Tetragonal La2NiAlO6 from first principles

This crystal was modelled from La2FeAlO6 (P4/mmm; itself made from LaAlO3 by substitution) by replacing Fe by Ru, then replacing Ru by Ni.

How was it computed?
Structure relaxed by PBEsol in the program VASP. Relaxed separately: the machine-learned potential MACE-MPA-0.

Computing times, on virtual CPUs of a shared server
Method | k-points | One run
PBEsol (VASP) | 9×9×5 | 3.9 min on 2 CPUs
MACE-MPA-0 | n/a | under 1 s on 1 CPU
One run is the wall time to compute the 10-atom cell from scratch, at fixed geometry with those k-points, plus any analysis of its bands, orbitals and charges, which differs between methods.

A machine-learned potential finds that this structure, once disturbed, distorts and gains at least 21 meV per atom. The density of states is a broadened average over interpolated bands, and can be 20% or more from the value at the Fermi level itself. PBEsol often misses the gap of magnetic compounds like this one. The spins were started parallel, and another order may lie lower.

Where are the atoms?
The crystal is tetragonal, P4/mmm (No. 123), with a = 3.789 Å, c = 7.503 Å. Its sites are O 2f (0, 1/2, 0), 2g (0, 0, 0.251), 2e (0, 1/2, 1/2); Al 1a (0, 0, 0); Ni 1b (0, 0, 1/2); La 2h (1/2, 1/2, 0.255).

What does the calculation predict?
Formation energy (eV/atom): PBEsol gives −2.857
Spin moment per atom (μB): PBEsol gives 0.02
Volume per atom (Å³): PBEsol gives 10.77, MACE-MPA-0 gives 11.38
Bulk modulus (GPa): MACE-MPA-0 gives 183
Density of states at E_F (states/eV per atom): PBEsol gives 0.10

It has no band gap in PBEsol, and the states at the Fermi level are mainly Ni d and O p.

What is known of its stability?
At 0 K, MACE-MPA-0 finds it unstable, with imaginary vibration in a supercell of 40 atoms (down to 171i cm⁻¹).